Relaxed structures: CaHgO2

In CaHgO2, one Ca atom in 8 was replaced by Sc, In or La. All runs used one cell of 32 atoms, in which the atoms and the lattice relaxed.

CaHgO2 (P63/mmc), relaxed in r2SCAN:
{"group": "P6_3/mmc", "cell": {"a": 3.575, "c": 12.465}, "sites": [["Ca", "2a", 0, 0, 0], ["Hg", "2d", "1/3", "2/3", 0.75], ["O", "4f", "1/3", "2/3", 0.5923]]}

CaHgO2 (P63/mmc), relaxed in PBEsol:
{"group": "P6_3/mmc", "cell": {"a": 3.561, "c": 12.374}, "sites": [["Ca", "2a", 0, 0, 0], ["Hg", "2d", "1/3", "2/3", 0.75], ["O", "4f", "1/3", "2/3", 0.5917]]}

CaHgO2 (P63/mmc), relaxed in r2SCAN+D3(BJ):
{"group": "P6_3/mmc", "cell": {"a": 3.55, "c": 12.454}, "sites": [["Ca", "2a", 0, 0, 0], ["Hg", "2d", "1/3", "2/3", 0.75], ["O", "4f", "1/3", "2/3", 0.5924]]}

Sc substituting for Ca in CaHgO2 (P63/mmc), 1 in 8, relaxed in r2SCAN:
{"group": "P-3m1", "cell": {"a": 7.062, "c": 12.454}, "sites": [["Ca", "1b", 0, 0, 0.5], ["Ca", "3e", 0, 0.5, 0], ["Ca", "3f", 0, 0.5, 0.5], ["Hg", "2d", "1/3", "2/3", 0.7513], ["Hg", "6i", 0.162, 0.3239, 0.2478], ["O", "2d", "1/3", "2/3", 0.5932], ["O", "2d", "1/3", "2/3", 0.9107], ["O", "6i", 0.1523, 0.3046, 0.0867], ["O", "6i", 0.1666, 0.3333, 0.4062], ["Sc", "1a", 0, 0, 0]]}

Sc substituting for Ca in CaHgO2 (P63/mmc), 1 in 8, relaxed in PBEsol:
{"group": "P-3m1", "cell": {"a": 7.029, "c": 12.36}, "sites": [["Ca", "1b", 0, 0, 0.5], ["Ca", "3e", 0, 0.5, 0], ["Ca", "3f", 0, 0.5, 0.5], ["Hg", "2d", "1/3", "2/3", 0.7512], ["Hg", "6i", 0.1613, 0.3226, 0.2478], ["O", "2d", "1/3", "2/3", 0.5925], ["O", "2d", "1/3", "2/3", 0.9112], ["O", "6i", 0.1525, 0.305, 0.0864], ["O", "6i", 0.1666, 0.3332, 0.4067], ["Sc", "1a", 0, 0, 0]]}

Sc substituting for Ca in CaHgO2 (P63/mmc), 1 in 8, relaxed in r2SCAN+D3(BJ):
{"group": "P-3m1", "cell": {"a": 7.013, "c": 12.437}, "sites": [["Ca", "1b", 0, 0, 0.5], ["Ca", "3e", 0, 0.5, 0], ["Ca", "3f", 0, 0.5, 0.5], ["Hg", "2d", "1/3", "2/3", 0.7511], ["Hg", "6i", 0.1622, 0.3244, 0.2477], ["O", "2d", "1/3", "2/3", 0.5932], ["O", "2d", "1/3", "2/3", 0.9103], ["O", "6i", 0.1525, 0.3051, 0.0868], ["O", "6i", 0.1666, 0.3333, 0.406], ["Sc", "1a", 0, 0, 0]]}

In substituting for Ca in CaHgO2 (P63/mmc), 1 in 8, relaxed in r2SCAN:
{"group": "P-3m1", "cell": {"a": 7.098, "c": 12.506}, "sites": [["Ca", "1b", 0, 0, 0.5], ["Ca", "3e", 0, 0.5, 0], ["Ca", "3f", 0, 0.5, 0.5], ["Hg", "2d", "1/3", "2/3", 0.7511], ["Hg", "6i", 0.1659, 0.3317, 0.2493], ["In", "1a", 0, 0, 0], ["O", "2d", "1/3", "2/3", 0.5937], ["O", "2d", "1/3", "2/3", 0.9098], ["O", "6i", 0.1565, 0.3131, 0.0888], ["O", "6i", 0.1666, 0.3332, 0.4074]]}

In substituting for Ca in CaHgO2 (P63/mmc), 1 in 8, relaxed in PBEsol:
{"group": "P-3m1", "cell": {"a": 7.072, "c": 12.409}, "sites": [["Ca", "1b", 0, 0, 0.5], ["Ca", "3e", 0, 0.5, 0], ["Ca", "3f", 0, 0.5, 0.5], ["Hg", "2d", "1/3", "2/3", 0.7511], ["Hg", "6i", 0.1654, 0.3308, 0.2496], ["In", "1a", 0, 0, 0], ["O", "2d", "1/3", "2/3", 0.593], ["O", "2d", "1/3", "2/3", 0.9103], ["O", "6i", 0.1576, 0.3152, 0.0888], ["O", "6i", 0.1666, 0.3332, 0.4081]]}

In substituting for Ca in CaHgO2 (P63/mmc), 1 in 8, relaxed in r2SCAN+D3(BJ):
{"group": "P-3m1", "cell": {"a": 7.048, "c": 12.493}, "sites": [["Ca", "1b", 0, 0, 0.5], ["Ca", "3e", 0, 0.5, 0], ["Ca", "3f", 0, 0.5, 0.5], ["Hg", "2d", "1/3", "2/3", 0.7511], ["Hg", "6i", 0.1662, 0.3324, 0.2493], ["In", "1a", 0, 0, 0], ["O", "2d", "1/3", "2/3", 0.5937], ["O", "2d", "1/3", "2/3", 0.9095], ["O", "6i", 0.1567, 0.3134, 0.0889], ["O", "6i", 0.1666, 0.3332, 0.4073]]}

La substituting for Ca in CaHgO2 (P63/mmc), 1 in 8, relaxed in r2SCAN:
{"group": "P-3m1", "cell": {"a": 7.215, "c": 12.518}, "sites": [["Ca", "1b", 0, 0, 0.5], ["Ca", "3e", 0, 0.5, 0], ["Ca", "3f", 0, 0.5, 0.5], ["Hg", "2d", "1/3", "2/3", 0.7501], ["Hg", "6i", 0.1685, 0.337, 0.2523], ["La", "1a", 0, 0, 0], ["O", "2d", "1/3", "2/3", 0.5923], ["O", "2d", "1/3", "2/3", 0.9091], ["O", "6i", 0.167, 0.3339, 0.4098], ["O", "6i", 0.1695, 0.339, 0.0922]]}

La substituting for Ca in CaHgO2 (P63/mmc), 1 in 8, relaxed in PBEsol:
{"group": "P-3m1", "cell": {"a": 7.18, "c": 12.421}, "sites": [["Ca", "1b", 0, 0, 0.5], ["Ca", "3e", 0, 0.5, 0], ["Ca", "3f", 0, 0.5, 0.5], ["Hg", "2d", "1/3", "2/3", 0.7501], ["Hg", "6i", 0.1684, 0.3368, 0.2523], ["La", "1a", 0, 0, 0], ["O", "2d", "1/3", "2/3", 0.5917], ["O", "2d", "1/3", "2/3", 0.9097], ["O", "6i", 0.167, 0.3339, 0.4104], ["O", "6i", 0.1692, 0.3384, 0.0916]]}

La substituting for Ca in CaHgO2 (P63/mmc), 1 in 8, relaxed in r2SCAN+D3(BJ):
{"group": "P-3m1", "cell": {"a": 7.165, "c": 12.507}, "sites": [["Ca", "1b", 0, 0, 0.5], ["Ca", "3e", 0, 0.5, 0], ["Ca", "3f", 0, 0.5, 0.5], ["Hg", "2d", "1/3", "2/3", 0.7501], ["Hg", "6i", 0.1687, 0.3373, 0.2524], ["La", "1a", 0, 0, 0], ["O", "2d", "1/3", "2/3", 0.5923], ["O", "2d", "1/3", "2/3", 0.9089], ["O", "6i", 0.167, 0.3339, 0.4098], ["O", "6i", 0.1698, 0.3396, 0.0924]]}
